Relaxed structures: LaC2

Films of LaC2 with (110) faces were cut to different thicknesses. Each has the bulk's composition, and bare surfaces. The in-plane lattice was held at the bulk's, and all atoms relaxed.

The (110) surface of LaC2 (I4/mmm), 8.3 Å film, relaxed in PBEsol (VASP):
9
Lattice="4.2686 0.0002 0 -0.7225 4.207 0 0 0 18.5025" pbc="T T F"
C 3.776 0.415 6.452
C -0.23 3.792 6.452
La 1.773 2.104 6.652
La 0 0 9.251
C 2.276 1.679 9.251
C 1.27 2.528 9.251
La 1.773 2.104 11.85
C 3.776 0.415 12.05
C -0.23 3.792 12.05

The (110) surface of LaC2 (I4/mmm), 13.8 Å film, relaxed in PBEsol (VASP):
15
Lattice="4.2686 0.0002 0 -0.7225 4.207 0 0 0 24.005" pbc="T T F"
C 3.776 0.416 6.469
C -0.23 3.792 6.469
La 1.773 2.104 6.64
C 2.272 1.683 9.249
C 1.274 2.524 9.249
La 0 0 9.28
C 3.773 0.417 12.003
La 1.773 2.104 12.003
C -0.227 3.79 12.003
La 0 0 14.725
C 2.272 1.683 14.756
C 1.274 2.524 14.756
La 1.773 2.104 17.365
C 3.776 0.416 17.536
C -0.23 3.792 17.536

The (110) surface of LaC2 (I4/mmm), 16.5 Å film, relaxed in PBEsol (VASP):
18
Lattice="4.2686 0.0002 0 -0.7225 4.207 0 0 0 26.7563" pbc="T T F"
C 3.776 0.416 6.479
C -0.229 3.791 6.479
La 1.773 2.104 6.64
C 2.272 1.683 9.249
C 1.274 2.524 9.249
La 0 0 9.287
C 3.773 0.418 12.016
La 1.773 2.104 11.997
C -0.227 3.789 12.016
C 2.268 1.686 14.74
C 1.278 2.521 14.74
La 0 0 14.759
C 3.769 0.421 17.507
La 1.773 2.104 17.469
C -0.223 3.786 17.507
La 0 0 20.116
C 2.266 1.688 20.277
C 1.28 2.519 20.277
